Relaxed structures: TaN

The outermost plane of Ta on both faces of a (11-20) film of TaN was replaced by V, Nb or W. The film has 10 atoms in its cell. They relaxed, at the in-plane lattice that an earlier step gave it.

A (11-20) film of TaN, about 7 Å thick, relaxed in PBEsol (VASP):
10
Lattice="2.8733 0 0 0 5.0682 0 0 0 18.8523" pbc="T T F"
Ta 1.437 2.642 6.591
N 0 4.101 6.662
Ta 1.437 0.002 7.936
N 0 1.681 7.941
Ta 1.437 2.543 9.426
N 0 4.256 9.426
Ta 1.437 0.002 10.916
N 0 1.681 10.912
N 0 4.101 12.19
Ta 1.437 2.642 12.261

A (11-20) film of TaN, about 7 Å thick, with V for the outermost Ta, spin-polarized, relaxed in PBEsol (VASP):
10
Lattice="2.8733 0 0 0 5.0682 0 0 0 18.6708" pbc="T T F"
N 0 4.03 6.622
V 1.437 2.7 6.668
Ta 1.437 0.008 7.827
N 0 1.686 7.876
Ta 1.437 2.535 9.335
N 0 4.27 9.335
Ta 1.437 0.008 10.844
N 0 1.686 10.795
V 1.437 2.7 12.002
N 0 4.03 12.049

A (11-20) film of TaN, about 7 Å thick, with Nb for the outermost Ta, relaxed in PBEsol (VASP):
10
Lattice="2.8733 0 0 0 5.0682 0 0 0 18.6708" pbc="T T F"
Nb 1.437 2.642 6.492
N 0 4.109 6.579
Ta 1.437 0.003 7.847
N 0 1.677 7.869
Ta 1.437 2.539 9.335
N 0 4.253 9.335
Ta 1.437 0.003 10.824
N 0 1.677 10.802
N 0 4.109 12.092
Nb 1.437 2.642 12.178

A (11-20) film of TaN, about 7 Å thick, with W for the outermost Ta, relaxed in PBEsol (VASP):
10
Lattice="2.8733 0 0 0 5.0682 0 0 0 18.6708" pbc="T T F"
W 1.437 2.636 6.582
N 0 4.071 6.557
Ta 1.437 0.018 7.814
N 0 1.684 7.888
Ta 1.437 2.559 9.335
N 0 4.274 9.335
N 0 1.684 10.783
Ta 1.437 0.018 10.857
W 1.437 2.636 12.089
N 0 4.071 12.114
